Crystal record: MnAgCu2 (R-3m)

This crystal was modelled from MnAuCu2 (Fm-3m) by replacing Au by Ag.

PBEsol: plane-wave DFT (VASP), gave the structure
SevenNet-0: machine-learned potential, relaxed for itself

Computing times, on virtual CPUs of a shared Intel Xeon server
Method | k-points | One run
PBEsol (VASP) | 11×11×11 | not given
SevenNet-0 | n/a | under 1 s on 1 CPU
PBEsol+DMFT (w2dynamics) | 14×14×14 | 6.4 min on 8 CPUs
One run is the wall time to compute the 8-atom cell from scratch, at fixed geometry with those k-points, plus any analysis of its bands, orbitals and charges, which differs between methods. DMFT's k-points and times are for primitive cells, which can have fewer atoms, and one run covers its bands and all the iterations of its loop.

To within 0.02 Å, the relaxed crystal has the higher symmetry Fm-3m. A machine-learned potential finds that this structure, once disturbed, distorts and gains at least 31 meV per atom. In a test of crystals so near a higher symmetry, about one in twenty had stopped over 1 meV per atom short of its minimum. The formation energy's elemental references include antiferromagnetic fcc Mn. The density of states is a broadened average over interpolated bands, and can be 20% or more from the value at the Fermi level itself. Bulk MnAgCu2 was computed with one antiparallel order, which can lower its symmetry. At its relaxed geometry under PBEsol, the parallel order ends about 30 meV per magnetic atom higher, and no other order was tried.

The crystal is trigonal (R-3m). Its 8-atom cell in POSCAR format:
MnAgCu2
1.0
-2.9842 2.9842 0
0 -2.9842 -2.9842
-5.9811 -2.9969 2.9969
Mn Cu Ag
2 4 2
Direct
0 0 0
0 0.5 0.5
0.7493 0.3746 0.8761
0.2507 0.1254 0.6239
0.7493 0.8746 0.3761
0.2507 0.6254 0.1239
0.5 0.75 0.75
0.5 0.25 0.25

At 0 K, SevenNet-0 finds no imaginary vibration in a supercell of 32 atoms. In PBEsol it is unstable against its elements.

Property | Method and value
Formation energy (eV/atom) | PBEsol gives 0.203, SevenNet-0 gives 0.151
Volume per atom (Å³) | PBEsol gives 13.33, SevenNet-0 gives 14.06
Bulk modulus (GPa) | SevenNet-0 gives 95
Density of states within 0.4 eV of E_F (states/eV per atom) | PBEsol gives 0.43

It has no band gap in PBEsol. Dynamical mean-field theory (PBEsol+DMFT in w2dynamics; U = 6 eV and J = 0.76 eV on Mn d) describes the paramagnet at 600 K. Such results depend on U and J. The paramagnet is a metal whose carriers scatter strongly off the large moments of Mn, so no mass enhancement is given. It has unscreened d moments of up to 3.6 μB.